Relaxed structures: Cd3HgSe4

In Cd3HgSe4, one Hg atom in 4 was replaced by Ga, Au or Tl. All runs used one cell of 32 atoms, in which the atoms and the lattice relaxed.

Cd3HgSe4 (Pmn21), relaxed in r2SCAN:
{"group": "Pmn2_1", "cell": {"a": 8.693, "b": 7.528, "c": 7.1}, "sites": [["Cd", "2a", 0, 0.8335, 0.5006], ["Cd", "4b", 0.2499, 0.6667, 0.0006], ["Hg", "2a", 0, 0.1667, 0], ["Se", "2a", 0, 0.1666, 0.6221], ["Se", "2a", 0, 0.8313, 0.1259], ["Se", "4b", 0.2485, 0.6657, 0.6259]]}

Cd3HgSe4 (Pmn21), relaxed in PBEsol:
{"group": "Pmn2_1", "cell": {"a": 8.618, "b": 7.464, "c": 7.042}, "sites": [["Cd", "2a", 0, 0.8334, 0.5005], ["Cd", "4b", 0.25, 0.3334, 0.5006], ["Hg", "2a", 0, 0.1665, 0.0001], ["Se", "2a", 0, 0.1665, 0.6225], ["Se", "2a", 0, 0.8313, 0.1257], ["Se", "4b", 0.2486, 0.6658, 0.6258]]}

Ga substituting for Hg in Cd3HgSe4 (Pmn21), 1 in 4, relaxed in r2SCAN:
32
Lattice="0 7.5124 7.105 0 -7.5121 7.1047 8.6803 0.0001 7.1049" pbc="T T T"
Se 0 -1.253 2.654
Cd 0 1.209 3.594
Se 0 -6.267 6.139
Se 2.026 -2.396 6.303
Se 0 1.085 6.305
Se 4.38 1.278 6.25
Cd 2.107 -4.999 7.116
Ga 0 -1.246 7.108
Cd 4.369 -1.232 7.116
Cd 2.192 2.488 7.122
Hg 0 6.229 7.066
Se 0 -1.247 9.58
Se 2.126 -5.022 9.772
Se 4.365 -1.278 9.776
Se 2.167 2.539 9.775
Se 6.555 2.49 9.772
Se 4.315 6.234 9.776
Cd 2.177 -2.514 10.599
Cd 0 1.267 10.586
Cd 6.503 4.999 10.599
Hg 4.336 -6.259 10.668
Cd 6.545 -2.483 10.695
Hg 4.345 1.253 10.668
Cd 2.135 5.029 10.695
Se 2.199 -2.545 13.261
Se 6.482 4.967 13.261
Se 6.654 -2.396 13.408
Se 4.3 1.279 13.355
Cd 6.573 -4.999 14.22
Cd 4.312 -1.232 14.221
Cd 6.489 2.488 14.227
Se 6.513 2.539 16.88

Ga substituting for Hg in Cd3HgSe4 (Pmn21), 1 in 4, relaxed in PBEsol:
32
Lattice="0 7.4514 7.0425 0 -7.4509 7.042 8.6083 0.0002 7.0422" pbc="T T T"
Se 0 -1.241 2.623
Cd 0 1.2 3.562
Se 0 -6.216 6.09
Se 2.028 -2.389 6.243
Se 0 1.096 6.244
Se 4.341 1.267 6.19
Ga 0 -1.237 7.043
Hg 0 6.181 6.995
Cd 2.094 -4.96 7.052
Cd 4.332 -1.222 7.051
Cd 2.172 2.467 7.057
Se 0 -1.238 9.517
Se 2.113 -4.982 9.688
Se 4.328 -1.264 9.691
Se 2.152 2.518 9.691
Se 6.495 2.469 9.688
Se 4.28 6.187 9.691
Cd 2.16 -2.493 10.51
Cd 0 1.258 10.495
Cd 6.449 4.959 10.51
Hg 4.301 -6.21 10.571
Cd 6.492 -2.461 10.602
Hg 4.307 1.242 10.571
Cd 2.116 4.99 10.603
Se 2.177 -2.522 13.15
Se 4.267 1.267 13.232
Se 6.432 4.929 13.15
Se 6.58 -2.388 13.285
Cd 6.514 -4.96 14.094
Cd 4.276 -1.222 14.093
Cd 6.436 2.467 14.1
Se 6.457 2.518 16.733

Au substituting for Hg in Cd3HgSe4 (Pmn21), 1 in 4, relaxed in r2SCAN:
32
Lattice="0 7.5091 7.1202 0 -7.4941 7.1044 8.6303 0.0075 7.1123" pbc="T T T"
Se 0 -1.237 2.669
Cd 0 1.254 3.584
Se 0 -6.224 6.21
Se 2.095 -2.462 6.216
Se 0 1.168 6.23
Se 4.319 1.258 6.236
Cd 2.156 -4.957 7.1
Cd 4.28 -1.251 7.102
Cd 2.121 2.476 7.1
Hg 0 6.261 7.118
Au 0 -1.273 7.177
Se 2.141 -4.972 9.761
Se 4.311 -1.253 9.763
Se 0 -1.227 9.755
Se 2.138 2.526 9.762
Se 6.489 2.529 9.769
Se 4.319 6.248 9.771
Hg 4.32 -6.236 10.658
Cd 2.137 -2.476 10.67
Cd 6.475 -2.487 10.682
Cd 0 1.241 10.674
Hg 4.31 1.265 10.666
Cd 2.155 5.015 10.69
Cd 6.494 5.025 10.678
Se 2.181 -2.509 13.329
Se 6.536 -2.454 13.328
Se 4.312 1.266 13.348
Se 6.449 4.993 13.336
Cd 6.475 -4.95 14.212
Cd 4.35 -1.244 14.214
Cd 6.509 2.483 14.212
Se 6.493 2.534 16.875

Au substituting for Hg in Cd3HgSe4 (Pmn21), 1 in 4, relaxed in PBEsol:
32
Lattice="0 7.4357 7.0586 0 -7.4238 7.046 8.5628 0.0059 7.0523" pbc="T T T"
Se 0 -1.23 2.655
Cd 0 1.246 3.552
Se 0 -6.163 6.162
Se 2.076 -2.433 6.171
Se 0 1.155 6.177
Se 4.282 1.244 6.181
Cd 2.143 -4.909 7.04
Cd 4.251 -1.245 7.042
Cd 2.105 2.453 7.04
Au 0 -1.25 7.092
Hg 0 6.203 7.068
Se 0 -1.222 9.65
Se 2.127 -4.927 9.679
Se 4.277 -1.247 9.682
Se 2.12 2.495 9.681
Se 6.436 2.502 9.686
Se 4.286 6.183 9.688
Hg 4.286 -6.181 10.568
Cd 2.115 -2.452 10.581
Cd 6.421 -2.47 10.599
Cd 0 1.219 10.586
Hg 4.277 1.248 10.574
Cd 2.142 4.96 10.605
Cd 6.448 4.978 10.588
Se 2.157 -2.484 13.217
Se 6.487 -2.427 13.223
Se 4.28 1.25 13.233
Se 6.406 4.946 13.223
Cd 6.42 -4.903 14.092
Cd 4.312 -1.24 14.094
Cd 6.458 2.459 14.092
Se 6.443 2.501 16.733

Tl substituting for Hg in Cd3HgSe4 (Pmn21), 1 in 4, relaxed in r2SCAN:
32
Lattice="0 7.5658 7.1347 0 -7.5631 7.1318 8.7325 0.0014 7.1333" pbc="T T T"
Se 0 -1.254 2.709
Cd 0 1.289 3.504
Se 2.306 -2.605 6.165
Se 0 1.421 6.166
Se 0 -6.268 6.279
Se 4.337 1.243 6.255
Cd 2.221 -5.075 7.127
Tl 0 -1.255 7.121
Cd 4.369 -1.257 7.136
Cd 2.195 2.548 7.135
Hg 0 6.314 7.14
Se 2.19 -5.021 9.79
Se 4.348 -1.268 9.797
Se 2.161 2.509 9.798
Se 6.543 2.543 9.791
Se 4.385 6.297 9.798
Se 0 -1.265 9.975
Cd 6.53 -2.531 10.636
Cd 2.203 5.034 10.638
Hg 4.367 -6.301 10.7
Cd 2.204 -2.533 10.742
Hg 4.365 1.264 10.701
Cd 6.528 5.032 10.744
Cd 0 1.275 10.751
Se 6.427 -2.603 13.298
Se 2.196 -2.506 13.401
Se 4.395 1.244 13.388
Se 6.536 5.058 13.403
Cd 6.511 -5.074 14.26
Cd 4.364 -1.256 14.27
Cd 6.537 2.55 14.268
Se 6.572 2.511 16.931

Tl substituting for Hg in Cd3HgSe4 (Pmn21), 1 in 4, relaxed in PBEsol:
32
Lattice="0 7.5014 7.0763 0 -7.4969 7.0716 8.6577 0.0023 7.0739" pbc="T T T"
Se 0 -1.242 2.678
Cd 0 1.275 3.481
Se 2.278 -2.574 6.12
Se 0 1.397 6.123
Se 0 -6.217 6.221
Se 4.304 1.236 6.202
Cd 2.196 -5.029 7.07
Tl 0 -1.245 7.061
Cd 4.335 -1.244 7.079
Cd 2.18 2.525 7.079
Hg 0 6.258 7.076
Se 2.17 -4.98 9.71
Se 4.313 -1.254 9.717
Se 2.145 2.491 9.719
Se 6.487 2.519 9.712
Se 4.345 6.245 9.72
Se 0 -1.251 9.877
Hg 4.33 -6.245 10.611
Cd 2.186 -2.511 10.647
Cd 6.478 -2.505 10.55
Hg 4.328 1.254 10.614
Cd 2.18 4.994 10.553
Cd 6.472 4.988 10.65
Cd 0 1.269 10.657
Se 6.38 -2.572 13.194
Se 2.177 -2.486 13.285
Se 4.353 1.238 13.276
Se 6.481 5.013 13.287
Cd 6.462 -5.027 14.144
Cd 4.323 -1.242 14.153
Cd 6.478 2.528 14.152
Se 6.512 2.493 16.793
